Relaxed structures: LaYSc2O6

Films of LaYSc2O6 with (010) faces were cut to different thicknesses. Each has the bulk's composition, and bare surfaces. Indices refer to the conventional cell of the ordered crystal (Cm). The in-plane lattice was held at the bulk's, and all atoms relaxed.

LaYSc2O6 (Cm), relaxed in PBEsol (Quantum ESPRESSO):
{"group": "Cm", "cell": {"a": 13.389, "b": 3.464, "c": 6.356, "beta": 117.85}, "sites": [["La", "2a", 0.1073, 0, 0.4407], ["O", "2a", 0.0026, 0, 0.9573], ["O", "2a", 0.0065, 0.5, 0.57], ["O", "2a", 0.1787, 0.5, 0.3048], ["O", "2a", 0.1862, 0, 0.8861], ["O", "2a", 0.3127, 0, 0.6627], ["O", "2a", 0.3744, 0.5, 0.1877], ["Sc", "2a", 0.1046, 0.5, 0.942], ["Sc", "2a", 0.3523, 0, 0.0055], ["Y", "2a", 0.3748, 0.5, 0.5433]]}

The (010) surface of LaYSc2O6 (Cm), 3.5 Å film, relaxed in PBEsol (Quantum ESPRESSO):
20
Lattice="11.8373 0.0227 0 -0.0674 6.3562 0 0 0 14.7303" pbc="T T F"
O 9.255 1.05 5.946
O 0.453 2.701 6.308
Sc 9.904 5.563 6.329
O 7.99 5.105 6.373
O 2.306 5.555 6.516
Sc 1.49 1.036 6.75
La 7.013 1.097 6.887
O 4.497 1.075 7.025
O 11.595 0.232 7.274
Y 10.333 2.136 7.346
Y 4.381 5.302 7.385
O 5.643 3.399 7.456
O 10.382 4.264 7.705
La 1.061 4.264 7.844
Sc 7.375 4.225 7.981
O 8.259 2.388 8.215
O 2.105 1.916 8.357
Sc 4.019 2.374 8.401
O 6.338 5.89 8.422
O 3.302 4.217 8.785

The (010) surface of LaYSc2O6 (Cm), 5.2 Å film, relaxed in PBEsol (Quantum ESPRESSO):
30
Lattice="11.8373 0.0227 0 -0.0674 6.3562 0 0 0 16.4607" pbc="T T F"
O 7.957 5.002 6.164
O 1.985 5.773 6.165
La 7.265 1.002 6.438
O 9.681 0.767 6.51
Sc 9.77 5.224 6.456
Y 4.088 5.308 6.451
O 4.853 0.906 6.667
O 0.114 2.782 6.708
Sc 1.3 1.171 6.763
O 5.545 3.595 6.891
O 0.245 0.337 8.23
O 2.42 1.93 8.23
Y 10.322 2.054 8.23
O 7.982 2.337 8.23
Sc 4.477 2.386 8.23
Sc 6.988 4.194 8.23
La 1.063 4.347 8.23
O 3.387 4.42 8.23
O 10.067 4.407 8.23
O 6.726 6.18 8.23
O 5.545 3.595 9.569
Sc 1.3 1.171 9.698
O 4.853 0.906 9.794
O 0.114 2.782 9.753
O 9.681 0.767 9.951
La 7.265 1.002 10.023
Sc 9.77 5.224 10.005
Y 4.088 5.308 10.01
O 7.957 5.002 10.296
O 1.985 5.773 10.295

The (010) surface of LaYSc2O6 (Cm), 6.9 Å film, relaxed in PBEsol (Quantum ESPRESSO):
40
Lattice="11.8373 0.0227 0 -0.0674 6.3562 0 0 0 18.191" pbc="T T F"
O 9.542 0.949 6.284
O 2.2 5.578 6.393
La 7.026 1.228 6.507
O 7.792 5.22 6.462
Sc 9.666 5.432 6.456
O 4.678 1.042 6.608
O 0.258 2.595 6.602
Y 4.358 5.274 6.799
Sc 1.38 0.989 6.893
O 5.674 3.426 7.006
Y 10.326 2.147 7.959
La 1.234 4.191 8.023
O 10.266 4.449 8.045
O 7.985 2.391 8.093
O 0.121 0.248 8.24
Sc 7.102 4.256 8.207
O 2.361 1.874 8.312
Sc 4.36 2.282 8.27
O 5.934 6.016 8.403
O 3.6 4.18 8.464
O 9.553 1.013 9.727
O 0.049 2.827 9.788
O 8.246 5.064 9.879
Sc 10.245 5.471 9.921
Sc 1.217 1.066 9.984
O 6.006 3.437 9.951
O 4.381 1.26 10.146
O 2.033 5.557 10.098
La 7.186 1.024 10.168
Y 4.374 5.313 10.232
O 11.626 0.259 11.185
Sc 7.265 4.179 11.298
Y 10.31 2.107 11.392
O 10.563 4.231 11.583
O 6.143 5.784 11.589
O 1.907 2.031 11.729
Sc 3.781 2.243 11.735
La 1.073 4.395 11.684
O 8.153 2.412 11.798
O 3.59 4.116 11.907
